Relaxed structures: Zr4TiCN4

The amount of O in Zr4TiCN4 was varied, by putting it in place of one N atom (next to 2 Ti and 4 Zr) in cells of 20 and 10 atoms. In each cell the atoms and the lattice relaxed.

Zr4TiCN4 (Immm), relaxed in PBEsol (VASP):
{"group": "Immm", "cell": {"a": 3.203, "b": 4.505, "c": 15.981}, "sites": [["C", "2c", 0, 0, 0.5], ["N", "4i", 0, 0, 0.0957], ["N", "4i", 0, 0, 0.2986], ["Ti", "2b", 0, 0.5, 0.5], ["Zr", "4j", 0, 0.5, 0.0981], ["Zr", "4j", 0, 0.5, 0.3022]]}

O substituting for N (next to 2 Ti and 4 Zr) in Zr4TiCN4 (Immm), 12.5% O, relaxed in r2SCAN (VASP):
20
Lattice="3.2361 4.5341 0 -3.238 4.5355 0 -1.618 -2.2671 8.0721" pbc="T T T"
Ti -1.496 4.526 0.078
Ti 1.494 4.544 0.078
N 0 0 1.543
Zr -0.005 2.215 1.575
N -0.001 4.535 1.562
Zr 0.003 6.855 1.575
N -1.619 2.268 3.243
Zr 1.6 4.514 3.203
Zr -1.602 4.556 3.203
N 1.618 2.267 3.26
N 0 0 4.818
Zr -3.191 2.256 4.832
Zr -0.047 2.279 4.832
N -0.001 4.535 4.837
O 1.618 2.267 6.435
Zr -1.619 0.073 6.495
N -1.619 2.268 6.531
Zr -1.619 4.463 6.495
C 0 0 8.065
C -0.001 4.535 8.062

O substituting for N (next to 2 Ti and 4 Zr) in Zr4TiCN4 (Immm), 12.5% O, relaxed in PBEsol (VASP):
20
Lattice="3.2107 4.502 0 -3.2114 4.5025 0 -1.6053 -2.251 8.0039" pbc="T T T"
Ti -1.494 4.495 0.071
Ti 1.493 4.51 0.071
N 0 0 1.515
N 0 4.502 1.536
Zr -0.004 2.207 1.571
Zr 0.004 6.798 1.571
N -1.606 2.251 3.216
N 1.605 2.251 3.231
Zr -1.592 4.52 3.173
Zr 1.591 4.485 3.173
N 0 0 4.778
Zr -3.169 2.244 4.796
Zr -0.042 2.259 4.796
N 0 4.502 4.794
Zr -1.606 0.063 6.431
O 1.605 2.251 6.409
Zr -1.606 4.439 6.431
N -1.606 2.251 6.483
C 0 0 7.998
C 0 4.502 7.995

O substituting for N (next to 2 Ti and 4 Zr) in Zr4TiCN4 (Immm), 25% O, relaxed in r2SCAN (VASP):
10
Lattice="-3.2314 0 0 0 4.5185 0 1.6157 -2.2593 -8.1098" pbc="T T T"
Ti 0 2.259 -7.974
N -1.616 2.259 -6.554
Zr -1.616 0 -6.533
N 0 0 -4.856
Zr 0 2.259 -4.887
Zr -1.616 0 -3.301
N -1.616 2.259 -3.254
O 0 0 -1.582
Zr 0 2.259 -1.587
C -1.616 2.259 -0.021

O substituting for N (next to 2 Ti and 4 Zr) in Zr4TiCN4 (Immm), 25% O, relaxed in PBEsol (VASP):
10
Lattice="-3.2059 0 0 0 4.4871 0 1.6029 -2.2435 -8.0387" pbc="T T T"
Ti 0 2.244 -7.915
Zr -1.603 0 -6.466
N -1.603 2.244 -6.508
N 0 0 -4.812
Zr 0 2.244 -4.849
Zr -1.603 0 -3.26
N -1.603 2.244 -3.23
O 0 0 -1.553
Zr 0 2.244 -1.582
C -1.603 2.244 -0.017
